Relaxed structures: GeSiN2O

Films of GeSiN2O with (001) faces were cut to different thicknesses. Each has the bulk's composition, and bare surfaces. Indices refer to the conventional cell of the ordered crystal (P21). The in-plane lattice was held at the bulk's, and all atoms relaxed.

The (001) surface of GeSiN2O (P21), 4.8 Å film, relaxed in PBEsol (VASP):
10
Lattice="4.987 0 0 0 5.3722 0 0 0 16.1751" pbc="T T F"
N 4.309 1.333 6.614
O 1.54 3.311 6.821
Ge 0.976 1.665 6.953
N 1.981 0.405 7.759
Si 3.699 0.587 7.993
Si 1.205 4.264 8.182
N 4.475 4.446 8.417
Ge 3.469 3.186 9.223
O 4.033 1.54 9.354
N 1.815 3.518 9.561

The (001) surface of GeSiN2O (P21), 9.6 Å film, relaxed in PBEsol (VASP):
20
Lattice="4.987 0 0 0 5.3722 0 0 0 20.9863" pbc="T T F"
N 4.301 1.242 6.519
Ge 0.936 1.604 6.939
O 1.605 3.21 7.006
N 1.963 0.366 7.731
Si 3.675 0.6 7.954
Si 1.158 4.277 8.202
N 4.448 4.465 8.451
O 3.927 1.615 9.25
Ge 3.638 3.31 9.643
N 1.85 3.695 9.671
N 4.344 3.582 11.316
Ge 1.145 3.967 11.344
O 1.433 0.29 11.737
N 1.954 2.812 12.536
Si 3.652 3 12.785
Si 1.181 1.305 13.032
N 4.457 1.539 13.255
Ge 3.429 0.301 14.047
O 4.098 4.067 13.98
N 1.807 0.663 14.468

The (001) surface of GeSiN2O (P21), 14.4 Å film, relaxed in PBEsol (VASP):
30
Lattice="4.987 0 0 0 5.3722 0 0 0 25.7976" pbc="T T F"
N 4.295 1.238 6.51
Ge 0.928 1.603 6.935
O 1.6 3.207 7.01
N 1.957 0.365 7.726
Si 3.668 0.599 7.947
Si 1.152 4.277 8.201
N 4.443 4.466 8.449
O 3.919 1.618 9.239
Ge 3.635 3.312 9.644
N 1.848 3.706 9.673
N 4.344 3.565 11.313
Ge 1.137 3.942 11.346
O 1.489 0.224 11.836
N 1.948 2.782 12.516
Si 3.64 3.011 12.795
Si 1.147 1.319 13.003
N 4.442 1.548 13.282
O 3.983 4.106 13.961
Ge 3.63 0.389 14.452
N 1.85 0.765 14.485
N 4.342 0.624 16.125
Ge 1.142 1.018 16.154
O 1.426 2.712 16.558
N 1.949 5.237 17.349
Si 3.646 0.053 17.597
Si 1.175 3.731 17.851
N 4.451 3.965 18.072
O 4.094 1.123 18.788
Ge 3.422 2.728 18.862
N 1.802 3.093 19.288

The (001) surface of GeSiN2O (P21), 19.2 Å film, relaxed in PBEsol (VASP):
40
Lattice="4.987 0 0 0 5.3722 0 0 0 30.6088" pbc="T T F"
N 4.292 1.237 6.508
Ge 0.926 1.601 6.932
O 1.598 3.205 7.008
N 1.954 0.363 7.723
Si 3.665 0.598 7.944
Si 1.149 4.276 8.198
N 4.44 4.465 8.445
O 3.915 1.616 9.237
Ge 3.632 3.311 9.641
N 1.845 3.706 9.67
N 4.341 3.565 11.309
Ge 1.134 3.942 11.343
O 1.487 0.223 11.838
N 1.946 2.783 12.513
Si 3.637 3.012 12.791
Si 1.144 1.32 13.002
N 4.44 1.549 13.28
O 3.977 4.108 13.956
Ge 3.63 0.391 14.454
N 1.85 0.776 14.486
N 4.344 0.608 16.122
Ge 1.137 0.993 16.155
O 1.484 2.648 16.653
N 1.946 5.207 17.328
Si 3.637 0.064 17.607
Si 1.144 3.744 17.818
N 4.439 3.973 18.096
O 3.98 1.161 18.771
Ge 3.627 2.814 19.266
N 1.847 3.191 19.3
N 4.339 3.05 20.938
Ge 1.139 3.445 20.968
O 1.422 5.14 21.372
N 1.946 2.292 22.163
Si 3.643 2.48 22.411
Si 1.172 0.786 22.664
N 4.448 1.02 22.886
O 4.091 3.551 23.601
Ge 3.419 5.155 23.677
N 1.799 0.146 24.101
